Relaxed structures: Ga2SeS

In a sheet of Ga2SeS, one Se atom in 8 was replaced by Sb, I or Bi. All runs used one cell of 32 atoms, in which the atoms and the in-plane lattice relaxed.

A sheet of Ga2SeS, relaxed in HSE06:
32
Lattice="7.3745 6.3791 0 -7.3745 6.3791 0 0 0 17.9049" pbc="T T F"
Se -5.531 7.442 6.533
Se -1.844 7.442 6.533
Se 1.844 7.442 6.533
Se 5.531 7.442 6.533
S -3.687 4.253 6.695
S 0 4.253 6.695
S 3.687 4.253 6.695
S 0 10.632 6.695
Ga -1.844 3.215 7.723
Ga 1.844 3.215 7.723
Ga -3.687 6.353 7.724
Ga 0 6.353 7.724
Ga 3.687 6.353 7.724
Ga -1.844 9.594 7.723
Ga 1.844 9.594 7.723
Ga 0 12.733 7.724
Ga -1.844 3.215 10.182
Ga 1.844 3.215 10.182
Ga -3.687 6.353 10.181
Ga 0 6.353 10.181
Ga 3.687 6.353 10.181
Ga -1.844 9.594 10.182
Ga 1.844 9.594 10.182
Ga 0 12.733 10.181
S -3.687 4.253 11.21
S 0 4.253 11.21
S 3.687 4.253 11.21
S 0 10.632 11.21
Se -5.531 7.442 11.372
Se -1.844 7.442 11.372
Se 1.844 7.442 11.372
Se 5.531 7.442 11.372

Sb substituting for Se in a sheet of Ga2SeS, 1 in 8, spin-polarized, relaxed in HSE06:
32
Lattice="7.4563 6.449 0 -7.4563 6.449 0 0 0 17.9049" pbc="T T F"
Se -1.916 7.526 6.539
Sb 1.864 7.516 6.524
Se 5.644 7.526 6.539
Se -5.592 7.523 6.57
S -0.039 4.216 6.714
S 3.767 4.216 6.714
S -3.693 4.383 6.719
S -0.035 10.832 6.719
Ga -1.898 3.224 7.738
Ga 1.864 3.239 7.734
Ga -0.111 6.336 7.678
Ga 3.839 6.336 7.678
Ga -1.83 9.673 7.738
Ga 1.864 9.839 7.67
Ga 0.004 0.018 7.761
Ga -3.733 6.467 7.761
Ga -1.878 3.244 10.196
Ga 1.864 3.248 10.194
Ga -3.729 6.438 10.215
Ga -0.042 6.397 10.155
Ga 3.771 6.397 10.155
Ga -1.85 9.693 10.196
Ga 1.864 9.747 10.154
Ga 0.001 12.887 10.215
S -3.731 4.307 11.208
S -0.006 4.291 11.197
S 3.734 4.291 11.197
Se 1.864 7.52 11.239
S 0.003 10.756 11.208
Se -5.592 7.535 11.392
Se -1.855 7.525 11.383
Se 5.583 7.525 11.383

Sb substituting for Se in a sheet of Ga2SeS, 1 in 8, spin-polarized, relaxed in PBEsol:
32
Lattice="7.3936 6.3944 0 -7.3936 6.3944 0 0 0 17.9049" pbc="T T F"
Se -1.899 7.461 6.543
Sb 1.848 7.455 6.454
Se 5.596 7.461 6.543
Se -5.545 7.455 6.563
S -0.037 4.179 6.719
S 3.734 4.179 6.719
S -3.662 4.35 6.728
S -0.035 10.744 6.728
Ga 1.848 3.205 7.747
Ga -0.08 6.297 7.678
Ga 3.777 6.297 7.678
Ga 1.848 9.723 7.671
Ga 0.006 0.025 7.783
Ga -1.884 3.196 7.753
Ga -3.703 6.419 7.783
Ga -1.813 9.59 7.753
Ga -0.046 6.34 10.136
Ga 3.743 6.34 10.136
Ga 1.848 9.665 10.139
Ga -1.861 3.215 10.184
Ga 1.848 3.212 10.183
Ga -7.389 6.39 10.208
Ga -3.702 6.39 10.208
Ga -1.836 9.609 10.184
S -3.701 4.271 11.214
S -0.005 4.254 11.203
S 3.702 4.254 11.203
Se 1.848 7.455 11.232
S 0.004 10.665 11.214
Se -5.545 7.472 11.414
Se -1.837 7.46 11.391
Se 5.534 7.46 11.391

Sb substituting for Se in a sheet of Ga2SeS, 1 in 8, spin-polarized, relaxed in r2SCAN:
32
Lattice="7.4451 6.4375 0 -7.4451 6.4375 0 0 0 17.9049" pbc="T T F"
Sb 1.861 7.505 6.486
Se -5.584 7.508 6.578
Se -1.914 7.511 6.556
Se 5.637 7.511 6.556
S -0.039 4.21 6.729
S 3.761 4.21 6.729
S -3.689 4.375 6.736
S -0.033 10.813 6.736
Ga -1.895 3.219 7.749
Ga 1.861 3.23 7.744
Ga -0.09 6.337 7.679
Ga 3.812 6.337 7.679
Ga -1.828 9.656 7.749
Ga 1.861 9.797 7.673
Ga 0.007 0.02 7.775
Ga -3.73 6.457 7.775
Ga -0.039 6.387 10.143
Ga 3.762 6.387 10.143
Ga 1.861 9.725 10.145
Ga -1.876 3.237 10.187
Ga 1.861 3.238 10.186
Ga -3.727 6.43 10.209
Ga -1.847 9.674 10.187
Ga 0.005 12.867 10.209
S -3.727 4.299 11.2
S -0.006 4.285 11.187
S 3.729 4.285 11.187
Se 1.861 7.505 11.233
S 0.005 10.736 11.2
Se -5.584 7.523 11.393
Se -1.851 7.509 11.374
Se 5.573 7.509 11.374

I substituting for Se in a sheet of Ga2SeS, 1 in 8, spin-polarized, relaxed in HSE06:
32
Lattice="7.4152 6.4345 0 -7.4152 6.4345 0 0 0 17.9049" pbc="T T F"
I 1.854 7.445 6.329
Se -5.561 7.529 6.513
Se -1.853 7.514 6.513
Se 5.56 7.514 6.513
S -3.672 4.313 6.646
S -0.036 10.747 6.646
S -0.033 4.238 6.703
S 3.741 4.238 6.703
Ga -1.904 3.216 7.729
Ga 1.854 3.234 7.715
Ga -0.133 6.314 7.738
Ga 3.84 6.314 7.738
Ga -3.733 6.406 7.709
Ga -1.803 9.651 7.729
Ga 0.026 12.841 7.709
Ga 1.854 10.479 8.009
Ga -1.88 3.215 10.191
Ga 1.854 3.219 10.169
Ga -3.73 6.358 10.161
Ga -0.011 6.381 10.196
Ga 3.719 6.381 10.196
Ga -1.828 9.649 10.191
Ga 0.022 12.792 10.161
Ga 1.854 9.664 10.275
S -0.004 4.259 11.18
S 3.712 4.259 11.18
S -3.684 4.283 11.259
Se -5.561 7.488 11.341
S -0.024 10.718 11.259
Se 1.854 7.44 11.369
Se -1.856 7.482 11.358
Se 5.563 7.482 11.358

I substituting for Se in a sheet of Ga2SeS, 1 in 8, spin-polarized, relaxed in PBEsol:
32
Lattice="7.3507 6.3741 0 -7.3507 6.3741 0 0 0 17.9049" pbc="T T F"
I 1.838 7.441 6.412
Se -1.837 7.447 6.502
Se 5.512 7.447 6.502
Se -5.513 7.464 6.504
S -3.632 4.272 6.624
S -0.043 10.646 6.624
S -0.028 4.21 6.686
S 3.703 4.21 6.686
Ga -1.881 3.193 7.735
Ga 1.838 3.214 7.724
Ga -3.7 6.347 7.714
Ga -1.794 9.567 7.735
Ga 0.024 12.721 7.714
Ga -0.147 6.255 7.766
Ga 3.822 6.255 7.766
Ga 1.838 10.373 7.998
Ga -3.698 6.291 10.141
Ga 0.023 12.665 10.141
Ga -1.862 3.18 10.174
Ga 1.838 3.187 10.155
Ga -0.019 6.312 10.196
Ga 3.694 6.312 10.196
Ga -1.813 9.554 10.174
Ga 1.838 9.559 10.255
S -0.006 4.208 11.196
S 3.681 4.208 11.196
S -3.653 4.237 11.259
Se -5.513 7.412 11.34
S -0.022 10.612 11.259
Se -1.848 7.409 11.366
Se 1.838 7.354 11.38
Se 5.523 7.409 11.366

I substituting for Se in a sheet of Ga2SeS, 1 in 8, spin-polarized, relaxed in r2SCAN:
32
Lattice="7.4053 6.4229 0 -7.4053 6.4229 0 0 0 17.9049" pbc="T T F"
I 1.851 7.44 6.334
Se -5.554 7.516 6.52
Se -1.856 7.496 6.527
Se 5.558 7.496 6.527
S -3.662 4.303 6.646
S -0.041 10.726 6.646
S -0.033 4.231 6.71
S 3.735 4.231 6.71
Ga -1.901 3.21 7.737
Ga 1.851 3.228 7.724
Ga -0.131 6.303 7.746
Ga 3.833 6.303 7.746
Ga -3.734 6.39 7.722
Ga -1.802 9.633 7.737
Ga 0.032 12.812 7.722
Ga 1.851 10.466 8.007
Ga -1.879 3.211 10.182
Ga 1.851 3.212 10.161
Ga -3.72 6.349 10.158
Ga -0.008 6.369 10.187
Ga 3.711 6.369 10.187
Ga -1.824 9.633 10.182
Ga 0.018 12.772 10.158
Ga 1.851 9.644 10.257
S -0.005 4.251 11.174
S 3.707 4.251 11.174
S -3.681 4.275 11.252
Se -5.554 7.474 11.336
Se -1.85 7.469 11.35
Se 5.552 7.469 11.35
S -0.022 10.698 11.252
Se 1.851 7.426 11.362

Bi substituting for Se in a sheet of Ga2SeS, 1 in 8, spin-polarized, relaxed in HSE06:
32
Lattice="7.3265 6.4522 0 -7.3265 6.4522 0 0 0 17.9049" pbc="T T F"
Bi 1.832 7.578 5.94
Se -5.495 7.524 6.546
Se -1.723 7.534 6.588
Se 5.386 7.534 6.588
S -0.009 4.238 6.722
S 3.672 4.238 6.722
S -3.627 4.381 6.707
S -0.036 10.834 6.707
Ga 1.832 9.698 7.635
Ga -3.634 6.448 7.746
Ga 7.297 6.448 7.746
Ga 1.832 3.206 7.751
Ga -1.869 3.253 7.756
Ga 0.111 6.328 7.768
Ga 3.552 6.328 7.768
Ga -1.794 9.705 7.756
Ga 1.832 9.728 10.116
Ga 1.832 3.237 10.211
Ga -1.841 3.263 10.208
Ga -3.656 6.436 10.202
Ga 0.033 6.411 10.225
Ga 3.63 6.411 10.225
Ga -1.822 9.715 10.208
Ga -0.007 12.888 10.202
S -3.676 4.32 11.211
S 0.003 4.296 11.244
S 3.66 4.296 11.244
S 0.013 10.772 11.211
Se -5.495 7.528 11.396
Se -1.814 7.536 11.374
Se 5.477 7.536 11.374
Se 1.832 7.578 11.387

Bi substituting for Se in a sheet of Ga2SeS, 1 in 8, spin-polarized, relaxed in PBEsol:
32
Lattice="7.2502 6.3966 0 -7.2502 6.3966 0 0 0 17.9049" pbc="T T F"
Bi 1.813 7.499 5.962
Se -5.438 7.463 6.532
Se -1.691 7.47 6.573
Se 5.317 7.47 6.573
S -0.011 4.206 6.711
S 3.636 4.206 6.711
S -3.593 4.342 6.697
S -0.032 10.739 6.697
Ga 1.813 9.605 7.654
Ga -1.85 3.223 7.766
Ga 1.813 3.181 7.76
Ga 0.125 6.278 7.783
Ga 3.5 6.278 7.783
Ga -3.595 6.393 7.753
Ga 7.22 6.393 7.753
Ga -1.775 9.619 7.766
Ga 1.813 9.644 10.108
Ga -1.821 3.234 10.196
Ga 1.813 3.21 10.197
Ga -3.617 6.38 10.185
Ga 0.03 6.353 10.212
Ga 3.596 6.353 10.212
Ga -1.804 9.63 10.196
Ga -0.008 12.776 10.185
S -3.637 4.285 11.221
S 0.012 10.681 11.221
S 0.003 4.258 11.256
S 3.622 4.258 11.256
Se -5.438 7.463 11.399
Se -1.798 7.473 11.384
Se 1.813 7.515 11.395
Se 5.423 7.473 11.384

Bi substituting for Se in a sheet of Ga2SeS, 1 in 8, spin-polarized, relaxed in r2SCAN:
32
Lattice="7.3221 6.4402 0 -7.3221 6.4402 0 0 0 17.9049" pbc="T T F"
Bi 1.831 7.557 5.954
Se -5.492 7.508 6.556
Se -1.734 7.519 6.596
Se 5.395 7.519 6.596
S -0.01 4.23 6.73
S 3.671 4.23 6.73
S -3.626 4.372 6.719
S -0.035 10.812 6.719
Ga 1.831 9.676 7.645
Ga -1.866 3.245 7.766
Ga 1.831 3.201 7.759
Ga 0.105 6.322 7.767
Ga 3.556 6.322 7.767
Ga -3.636 6.435 7.759
Ga 7.297 6.435 7.759
Ga -1.795 9.685 7.766
Ga 1.831 9.71 10.108
Ga 1.831 3.232 10.202
Ga -1.84 3.257 10.201
Ga -3.655 6.425 10.197
Ga 0.031 6.402 10.207
Ga 3.63 6.402 10.207
Ga -1.821 9.697 10.201
Ga -0.006 12.865 10.197
S -3.673 4.312 11.205
S 0.004 4.291 11.233
S 3.657 4.291 11.233
S 0.012 10.752 11.205
Se -5.492 7.516 11.391
Se -1.812 7.521 11.366
Se 5.473 7.521 11.366
Se 1.831 7.56 11.374
